Relaxed structures: ZrMoSi

In ZrMoSi, every Mo atom was replaced by Ta, W or Re. Each began in the structure of ZrMoSi, and the atoms and the lattice relaxed within its symmetry.

ZrMoSi (P-62m), relaxed in LDA (VASP):
{"group": "P-62m", "cell": {"a": 6.979, "c": 3.458}, "sites": [["Mo", "3g", 0, 0.743, 0.5], ["Si", "1a", 0, 0, 0], ["Si", "2d", "1/3", "2/3", 0.5], ["Zr", "3f", 0, 0.3994, 0]]}

ZrMoSi (P-62m), relaxed in r2SCAN+D3(BJ)-ATM+SOC (our DFT code):
{"group": "P-62m", "cell": {"a": 7.04, "c": 3.493}, "sites": [["Mo", "3g", 0, 0.7434, 0.5], ["Si", "1a", 0, 0, 0], ["Si", "2d", "1/3", "2/3", 0.5], ["Zr", "3f", 0, 0.3985, 0]]}

ZrTaSi (P-62m), relaxed in LDA (VASP):
{"group": "P-62m", "cell": {"a": 6.972, "c": 3.692}, "sites": [["Si", "1a", 0, 0, 0], ["Si", "2d", "1/3", "2/3", 0.5], ["Ta", "3g", 0, 0.7479, 0.5], ["Zr", "3f", 0, 0.4063, 0]]}

ZrTaSi (P-62m), relaxed in r2SCAN+D3(BJ)-ATM+SOC (our DFT code):
{"group": "P-62m", "cell": {"a": 7.026, "c": 3.734}, "sites": [["Si", "1a", 0, 0, 0], ["Si", "2d", "1/3", "2/3", 0.5], ["Ta", "3g", 0, 0.7496, 0.5], ["Zr", "3f", 0, 0.406, 0]]}

ZrWSi (P-62m), relaxed in LDA (VASP):
{"group": "P-62m", "cell": {"a": 6.981, "c": 3.458}, "sites": [["Si", "1a", 0, 0, 0], ["Si", "2d", "1/3", "2/3", 0.5], ["W", "3g", 0, 0.7436, 0.5], ["Zr", "3f", 0, 0.4009, 0]]}

ZrWSi (P-62m), relaxed in r2SCAN+D3(BJ)-ATM+SOC (our DFT code):
{"group": "P-62m", "cell": {"a": 7.007, "c": 3.52}, "sites": [["Si", "1a", 0, 0, 0], ["Si", "2d", "1/3", "2/3", 0.5], ["W", "3g", 0, 0.7455, 0.5], ["Zr", "3f", 0, 0.4019, 0]]}

ZrReSi (P-62m), relaxed in LDA (VASP):
{"group": "P-62m", "cell": {"a": 6.914, "c": 3.387}, "sites": [["Re", "3g", 0, 0.745, 0.5], ["Si", "1a", 0, 0, 0], ["Si", "2d", "1/3", "2/3", 0.5], ["Zr", "3f", 0, 0.4042, 0]]}

ZrReSi (P-62m), relaxed in r2SCAN+D3(BJ)-ATM+SOC (our DFT code):
{"group": "P-62m", "cell": {"a": 6.951, "c": 3.419}, "sites": [["Re", "3g", 0, 0.7461, 0.5], ["Si", "1a", 0, 0, 0], ["Si", "2d", "1/3", "2/3", 0.5], ["Zr", "3f", 0, 0.404, 0]]}

ZrTaSi (P-62m), held on the lattice of ZrMoSi, relaxed in r2SCAN (our DFT code):
{"group": "P-62m", "cell": {"a": 7.059, "c": 3.505}, "sites": [["Si", "1a", 0, 0, 0], ["Si", "2d", "1/3", "2/3", 0.5], ["Ta", "3g", 0, 0.7425, 0.5], ["Zr", "3f", 0, 0.4009, 0]]}

ZrTaSi (P-62m), held on the lattice of ZrMoSi, relaxed in PBEsol (our DFT code):
{"group": "P-62m", "cell": {"a": 7.014, "c": 3.473}, "sites": [["Si", "1a", 0, 0, 0], ["Si", "2d", "1/3", "2/3", 0.5], ["Ta", "3g", 0, 0.7411, 0.5], ["Zr", "3f", 0, 0.4006, 0]]}

ZrTaSi (P-62m), held on the lattice of ZrMoSi, relaxed in LDA (VASP):
{"group": "P-62m", "cell": {"a": 6.979, "c": 3.458}, "sites": [["Si", "1a", 0, 0, 0], ["Si", "2d", "1/3", "2/3", 0.5], ["Ta", "3g", 0, 0.7406, 0.5], ["Zr", "3f", 0, 0.4005, 0]]}

ZrTaSi (P-62m), held on the lattice of ZrMoSi, relaxed in r2SCAN+D3(BJ)-ATM+SOC (our DFT code):
{"group": "P-62m", "cell": {"a": 7.041, "c": 3.493}, "sites": [["Si", "1a", 0, 0, 0], ["Si", "2d", "1/3", "2/3", 0.5], ["Ta", "3g", 0, 0.7427, 0.5], ["Zr", "3f", 0, 0.4021, 0]]}
